ZnInGaZrN4 (Pm)

This crystal was built from ZnGa2SnN4 (Pmm2; itself made from GaAlP2 by substitution) by replacing 50% of the Ga by In in an ordered pattern, then replacing Sn by Zr.

How was it computed?
The DFT code relaxed the cell in r2SCAN, with the DFT code's soft PAW datasets, plane waves to 500 eV, Gaussian smearing of 0.1 eV. A copy was also relaxed with the hybrid HSE06 and PBEsol.

Computing times, on virtual CPUs of a shared AMD EPYC server
Method | k-points | One run
r2SCAN | 11×6×8 | 2.7 min on 1 CPU
PBEsol | 11×6×8 | 95 s on 1 CPU
r2SCAN+SOC | 11×6×8 | 3.1 min on 2 CPUs
HSE06 | 10×6×8 | 2 min on 6 CPUs
HISS+SOC | 10×6×8 | 4.7 min on 16 CPUs
One run is the wall time to compute the 8-atom cell from scratch, at fixed geometry with those k-points, plus any analysis of its bands, orbitals and charges, which differs between methods.

What does the calculation predict?
Property | Method and value
Band gap (eV) | r2SCAN gives 0.82, HSE06 gives 1.61, PBEsol gives 0.47
Formation energy (eV/atom) | r2SCAN gives −0.617, HSE06 gives −0.495, PBEsol gives −0.518
Volume per atom (Å³) | r2SCAN gives 13.58, HSE06 gives 13.57, PBEsol gives 13.45
Bulk modulus (GPa) | HSE06 gives 152, PBEsol gives 149
Harmonic-mean electron mass (m_e) | r2SCAN gives 0.216, PBEsol gives 0.179
Harmonic-mean hole mass (m_e) | PBEsol gives 0.32

In r2SCAN the gap is direct; the valence edge is mainly N p. The hybrid HISS+SOC in a DFT program disagrees on the band gap, giving 2.32 eV.

What is known of its stability?
At 0 K, r2SCAN finds no imaginary vibration at the zone centre.

Where are the atoms?
The crystal is monoclinic (Pm). Its primitive cell in POSCAR format:
ZnInGaZrN4
1.0
3.4043 0 0
0 6.7125 -0.0024
0 -0.0016 4.7546
N Zn In Ga Zr
4 1 1 1 1
Direct
0.5 0.7451 0.7218
0 0.0203 0.2599
0.5 0.2495 0.7801
0 0.4852 0.2461
0.5 0.0083 0.4913
0 0.7684 0.9969
0 0.2376 0.0035
0.5 0.4855 0.5003